Relaxed structures: RbCaSbCl6

In RbCaSbCl6, every Ca atom was replaced by Mg, Zn, Sr or Ba. Each began in the structure of RbCaSbCl6, and the atoms and the lattice relaxed within its symmetry.

RbCaSbCl6 (P312), relaxed in r2SCAN (our DFT code):
{"group": "P312", "cell": {"a": 7.06, "c": 7.111}, "sites": [["Ca", "1d", "1/3", "2/3", 0.5], ["Cl", "6l", 0.3742, 0.0075, 0.7145], ["Rb", "1a", 0, 0, 0], ["Sb", "1f", "2/3", "1/3", 0.5]]}

RbCaSbCl6 (P312), relaxed in AM05 (VASP):
{"group": "P312", "cell": {"a": 7.065, "c": 7.283}, "sites": [["Ca", "1d", "1/3", "2/3", 0.5], ["Cl", "6l", 0.3762, 0.0081, 0.7084], ["Rb", "1a", 0, 0, 0], ["Sb", "1f", "2/3", "1/3", 0.5]]}

RbCaSbCl6 (P312), relaxed in r2SCAN+rVV10 (our DFT code):
{"group": "P312", "cell": {"a": 7.046, "c": 6.818}, "sites": [["Ca", "1d", "1/3", "2/3", 0.5], ["Cl", "6l", 0.3779, 0.0069, 0.7247], ["Rb", "1a", 0, 0, 0], ["Sb", "1f", "2/3", "1/3", 0.5]]}

RbCaSbCl6 (P312), relaxed in MS-B86bl (VASP):
{"group": "P312", "cell": {"a": 7.205, "c": 7.529}, "sites": [["Ca", "1d", "1/3", "2/3", 0.5], ["Cl", "6l", 0.3791, 0.0111, 0.704], ["Rb", "1a", 0, 0, 0], ["Sb", "1f", "2/3", "1/3", 0.5]]}

RbCaSbCl6 (P312), relaxed in r2SCAN0 (our DFT code):
{"group": "P312", "cell": {"a": 7.049, "c": 7.099}, "sites": [["Ca", "1d", "1/3", "2/3", 0.5], ["Cl", "6l", 0.3744, 0.0086, 0.7133], ["Rb", "1a", 0, 0, 0], ["Sb", "1f", "2/3", "1/3", 0.5]]}

RbCaSbCl6 (P312), relaxed in LDA (SIESTA) (doubtful: it relaxed to a cell whose proportions differ from the given one's by over 8%):
{"group": "P312", "cell": {"a": 6.994, "c": 6.434}, "sites": [["Ca", "1d", "1/3", "2/3", 0.5], ["Cl", "6l", 0.3842, 0.0023, 0.7408], ["Rb", "1a", 0, 0, 0], ["Sb", "1f", "2/3", "1/3", 0.5]]}

RbMgSbCl6 (P312), relaxed in PBEsol (our DFT code):
{"group": "P312", "cell": {"a": 6.702, "c": 7.221}, "sites": [["Cl", "6l", 0.017, 0.3787, 0.7034], ["Mg", "1d", "1/3", "2/3", 0.5], ["Rb", "1a", 0, 0, 0], ["Sb", "1f", "2/3", "1/3", 0.5]]}

RbMgSbCl6 (P312), relaxed in AM05 (VASP):
{"group": "P312", "cell": {"a": 6.761, "c": 7.366}, "sites": [["Cl", "6l", 0.0158, 0.3809, 0.6995], ["Mg", "1d", "1/3", "2/3", 0.5], ["Rb", "1a", 0, 0, 0], ["Sb", "1f", "2/3", "1/3", 0.5]]}

RbMgSbCl6 (P312), relaxed in r2SCAN+rVV10 (our DFT code):
{"group": "P312", "cell": {"a": 6.712, "c": 7.077}, "sites": [["Cl", "6l", 0.0174, 0.3795, 0.7082], ["Mg", "1d", "1/3", "2/3", 0.5], ["Rb", "1a", 0, 0, 0], ["Sb", "1f", "2/3", "1/3", 0.5]]}

RbMgSbCl6 (P312), relaxed in MS-B86bl (VASP):
{"group": "P312", "cell": {"a": 6.868, "c": 7.601}, "sites": [["Cl", "6l", 0.0146, 0.3825, 0.6949], ["Mg", "1d", "1/3", "2/3", 0.5], ["Rb", "1a", 0, 0, 0], ["Sb", "1f", "2/3", "1/3", 0.5]]}

RbMgSbCl6 (P312), relaxed in r2SCAN0 (our DFT code):
{"group": "P312", "cell": {"a": 6.714, "c": 7.271}, "sites": [["Cl", "6l", 0.0165, 0.3773, 0.7008], ["Mg", "1d", "1/3", "2/3", 0.5], ["Rb", "1a", 0, 0, 0], ["Sb", "1f", "2/3", "1/3", 0.5]]}

RbZnSbCl6 (P312), relaxed in PBEsol (our DFT code):
{"group": "P312", "cell": {"a": 6.643, "c": 7.227}, "sites": [["Cl", "6l", 0.023, 0.3813, 0.7005], ["Rb", "1a", 0, 0, 0], ["Sb", "1f", "2/3", "1/3", 0.5], ["Zn", "1d", "1/3", "2/3", 0.5]]}

RbZnSbCl6 (P312), relaxed in r2SCAN (our DFT code):
{"group": "P312", "cell": {"a": 6.682, "c": 7.296}, "sites": [["Cl", "6l", 0.0221, 0.3798, 0.6994], ["Rb", "1a", 0, 0, 0], ["Sb", "1f", "2/3", "1/3", 0.5], ["Zn", "1d", "1/3", "2/3", 0.5]]}

RbZnSbCl6 (P312), relaxed in AM05 (VASP):
{"group": "P312", "cell": {"a": 6.704, "c": 7.364}, "sites": [["Cl", "6l", 0.0216, 0.3839, 0.697], ["Rb", "1a", 0, 0, 0], ["Sb", "1f", "2/3", "1/3", 0.5], ["Zn", "1d", "1/3", "2/3", 0.5]]}

RbZnSbCl6 (P312), relaxed in r2SCAN+rVV10 (our DFT code):
{"group": "P312", "cell": {"a": 6.65, "c": 7.112}, "sites": [["Cl", "6l", 0.0225, 0.3806, 0.7049], ["Rb", "1a", 0, 0, 0], ["Sb", "1f", "2/3", "1/3", 0.5], ["Zn", "1d", "1/3", "2/3", 0.5]]}

RbZnSbCl6 (P312), relaxed in MS-B86bl (VASP):
{"group": "P312", "cell": {"a": 6.818, "c": 7.582}, "sites": [["Cl", "6l", 0.0193, 0.385, 0.6935], ["Rb", "1a", 0, 0, 0], ["Sb", "1f", "2/3", "1/3", 0.5], ["Zn", "1d", "1/3", "2/3", 0.5]]}

RbZnSbCl6 (P312), relaxed in r2SCAN0 (our DFT code):
{"group": "P312", "cell": {"a": 6.662, "c": 7.289}, "sites": [["Cl", "6l", 0.0211, 0.3791, 0.6985], ["Rb", "1a", 0, 0, 0], ["Sb", "1f", "2/3", "1/3", 0.5], ["Zn", "1d", "1/3", "2/3", 0.5]]}

RbSrSbCl6 (P312), relaxed in PBEsol (our DFT code):
{"group": "P312", "cell": {"a": 7.238, "c": 6.947}, "sites": [["Cl", "6l", 0.3784, 0.0219, 0.7197], ["Rb", "1a", 0, 0, 0], ["Sb", "1f", "2/3", "1/3", 0.5], ["Sr", "1d", "1/3", "2/3", 0.5]]}

RbSrSbCl6 (P312), relaxed in r2SCAN (our DFT code):
{"group": "P312", "cell": {"a": 7.307, "c": 6.947}, "sites": [["Cl", "6l", 0.3793, 0.0231, 0.7209], ["Rb", "1a", 0, 0, 0], ["Sb", "1f", "2/3", "1/3", 0.5], ["Sr", "1d", "1/3", "2/3", 0.5]]}

RbSrSbCl6 (P312), relaxed in AM05 (VASP):
{"group": "P312", "cell": {"a": 7.298, "c": 7.189}, "sites": [["Cl", "6l", 0.3802, 0.0236, 0.7126], ["Rb", "1a", 0, 0, 0], ["Sb", "1f", "2/3", "1/3", 0.5], ["Sr", "1d", "1/3", "2/3", 0.5]]}

RbSrSbCl6 (P312), relaxed in r2SCAN+rVV10 (our DFT code):
{"group": "P312", "cell": {"a": 7.294, "c": 6.646}, "sites": [["Cl", "6l", 0.382, 0.0225, 0.7312], ["Rb", "1a", 0, 0, 0], ["Sb", "1f", "2/3", "1/3", 0.5], ["Sr", "1d", "1/3", "2/3", 0.5]]}

RbSrSbCl6 (P312), relaxed in MS-B86bl (VASP):
{"group": "P312", "cell": {"a": 7.43, "c": 7.464}, "sites": [["Cl", "6l", 0.383, 0.0256, 0.7073], ["Rb", "1a", 0, 0, 0], ["Sb", "1f", "2/3", "1/3", 0.5], ["Sr", "1d", "1/3", "2/3", 0.5]]}

RbSrSbCl6 (P312), relaxed in r2SCAN0 (our DFT code):
{"group": "P312", "cell": {"a": 7.293, "c": 6.935}, "sites": [["Cl", "6l", 0.3794, 0.024, 0.7194], ["Rb", "1a", 0, 0, 0], ["Sb", "1f", "2/3", "1/3", 0.5], ["Sr", "1d", "1/3", "2/3", 0.5]]}

RbBaSbCl6 (P312), relaxed in PBEsol (our DFT code):
{"group": "P312", "cell": {"a": 7.494, "c": 6.777}, "sites": [["Ba", "1d", "1/3", "2/3", 0.5], ["Cl", "6l", 0.3819, 0.0372, 0.7246], ["Rb", "1a", 0, 0, 0], ["Sb", "1f", "2/3", "1/3", 0.5]]}

RbBaSbCl6 (P312), relaxed in r2SCAN (our DFT code):
{"group": "P312", "cell": {"a": 7.582, "c": 6.754}, "sites": [["Ba", "1d", "1/3", "2/3", 0.5], ["Cl", "6l", 0.3831, 0.0392, 0.7266], ["Rb", "1a", 0, 0, 0], ["Sb", "1f", "2/3", "1/3", 0.5]]}

RbBaSbCl6 (P312), relaxed in AM05 (VASP):
{"group": "P312", "cell": {"a": 7.539, "c": 7.071}, "sites": [["Ba", "1d", "1/3", "2/3", 0.5], ["Cl", "6l", 0.3834, 0.0381, 0.7159], ["Rb", "1a", 0, 0, 0], ["Sb", "1f", "2/3", "1/3", 0.5]]}

RbBaSbCl6 (P312), relaxed in r2SCAN+rVV10 (our DFT code):
{"group": "P312", "cell": {"a": 7.568, "c": 6.453}, "sites": [["Ba", "1d", "1/3", "2/3", 0.5], ["Cl", "6l", 0.3843, 0.0386, 0.7364], ["Rb", "1a", 0, 0, 0], ["Sb", "1f", "2/3", "1/3", 0.5]]}

RbBaSbCl6 (P312), relaxed in MS-B86bl (VASP):
{"group": "P312", "cell": {"a": 7.671, "c": 7.359}, "sites": [["Ba", "1d", "1/3", "2/3", 0.5], ["Cl", "6l", 0.3862, 0.04, 0.7103], ["Rb", "1a", 0, 0, 0], ["Sb", "1f", "2/3", "1/3", 0.5]]}

RbBaSbCl6 (P312), relaxed in r2SCAN0 (our DFT code):
{"group": "P312", "cell": {"a": 7.569, "c": 6.742}, "sites": [["Ba", "1d", "1/3", "2/3", 0.5], ["Cl", "6l", 0.3833, 0.04, 0.7251], ["Rb", "1a", 0, 0, 0], ["Sb", "1f", "2/3", "1/3", 0.5]]}

RbBaSbCl6 (P312), relaxed in LDA (SIESTA) (doubtful: it relaxed to a cell whose proportions differ from the given one's by over 8%):
{"group": "P312", "cell": {"a": 7.524, "c": 6.047}, "sites": [["Ba", "1d", "1/3", "2/3", 0.5], ["Cl", "6l", 0.3848, 0.0341, 0.7507], ["Rb", "1a", 0, 0, 0], ["Sb", "1f", "2/3", "1/3", 0.5]]}

RbSrSbCl6 (P312), held on the lattice of RbCaSbCl6, relaxed in HSE06 (our DFT code):
{"group": "P312", "cell": {"a": 7.093, "c": 7.213}, "sites": [["Cl", "6l", 0.3739, 0.0227, 0.7169], ["Rb", "1a", 0, 0, 0], ["Sb", "1f", "2/3", "1/3", 0.5], ["Sr", "1d", "1/3", "2/3", 0.5]]}

RbSrSbCl6 (P312), held on the lattice of RbCaSbCl6, relaxed in PBEsol (our DFT code):
{"group": "P312", "cell": {"a": 7.003, "c": 7.084}, "sites": [["Cl", "6l", 0.3726, 0.0209, 0.7216], ["Rb", "1a", 0, 0, 0], ["Sb", "1f", "2/3", "1/3", 0.5], ["Sr", "1d", "1/3", "2/3", 0.5]]}

RbSrSbCl6 (P312), held on the lattice of RbCaSbCl6, relaxed in r2SCAN (our DFT code):
{"group": "P312", "cell": {"a": 7.059, "c": 7.113}, "sites": [["Cl", "6l", 0.373, 0.022, 0.7218], ["Rb", "1a", 0, 0, 0], ["Sb", "1f", "2/3", "1/3", 0.5], ["Sr", "1d", "1/3", "2/3", 0.5]]}

RbSrSbCl6 (P312), held on the lattice of RbCaSbCl6, relaxed in AM05 (VASP):
{"group": "P312", "cell": {"a": 7.066, "c": 7.285}, "sites": [["Cl", "6l", 0.3738, 0.0225, 0.7152], ["Rb", "1a", 0, 0, 0], ["Sb", "1f", "2/3", "1/3", 0.5], ["Sr", "1d", "1/3", "2/3", 0.5]]}

RbSrSbCl6 (P312), held on the lattice of RbCaSbCl6, relaxed in r2SCAN+rVV10 (our DFT code):
{"group": "P312", "cell": {"a": 7.045, "c": 6.822}, "sites": [["Cl", "6l", 0.378, 0.0212, 0.7327], ["Rb", "1a", 0, 0, 0], ["Sb", "1f", "2/3", "1/3", 0.5], ["Sr", "1d", "1/3", "2/3", 0.5]]}

RbSrSbCl6 (P312), held on the lattice of RbCaSbCl6, relaxed in MS-B86bl (VASP):
{"group": "P312", "cell": {"a": 7.206, "c": 7.531}, "sites": [["Cl", "6l", 0.3764, 0.0245, 0.7099], ["Rb", "1a", 0, 0, 0], ["Sb", "1f", "2/3", "1/3", 0.5], ["Sr", "1d", "1/3", "2/3", 0.5]]}

RbSrSbCl6 (P312), held on the lattice of RbCaSbCl6, relaxed in r2SCAN0 (our DFT code):
{"group": "P312", "cell": {"a": 7.048, "c": 7.1}, "sites": [["Cl", "6l", 0.373, 0.0228, 0.7203], ["Rb", "1a", 0, 0, 0], ["Sb", "1f", "2/3", "1/3", 0.5], ["Sr", "1d", "1/3", "2/3", 0.5]]}
